Relaxed structures: TiTaAl6

One point defect at a time was put into TiTaAl6: Al vacancy (site 1 of 3); Ti vacancy; Ta vacancy. The perfect cell has 32 atoms. Its lattice was held, and the atoms relaxed.

A neutral Ti vacancy in TiTaAl6 (Cmmm), 32-atom cell, relaxed in PBEsol (VASP):
{"group": "Fmmm", "cell": {"a": 10.802, "b": 10.806, "c": 17.098}, "sites": [["Al", "8f", 0.25, 0.25, 0.25], ["Al", "8g", 0.2385, 0, 0], ["Al", "8h", 0, 0.2397, 0], ["Al", "8i", 0, 0, 0.2473], ["Al", "32p", 0.124, 0.1238, 0.3758], ["Al", "32p", 0.128, 0.1271, 0.1271], ["Ta", "8c", 0, 0.25, 0.25], ["Ta", "8e", 0.25, 0.25, 0], ["Ti", "4b", 0, 0, 0.5], ["Ti", "8d", 0.25, 0, 0.25]]}

A neutral Ta vacancy in TiTaAl6 (Cmmm), 32-atom cell, relaxed in PBEsol (VASP):
{"group": "Fmmm", "cell": {"a": 10.802, "b": 10.806, "c": 17.098}, "sites": [["Al", "8f", 0.25, 0.25, 0.25], ["Al", "8g", 0.2385, 0, 0], ["Al", "8h", 0, 0.238, 0], ["Al", "8i", 0, 0, 0.2466], ["Al", "32p", 0.1238, 0.1241, 0.3757], ["Al", "32p", 0.1281, 0.1287, 0.1259], ["Ta", "4b", 0, 0, 0.5], ["Ta", "8d", 0.25, 0, 0.25], ["Ti", "8c", 0, 0.25, 0.25], ["Ti", "8e", 0.25, 0.25, 0]]}
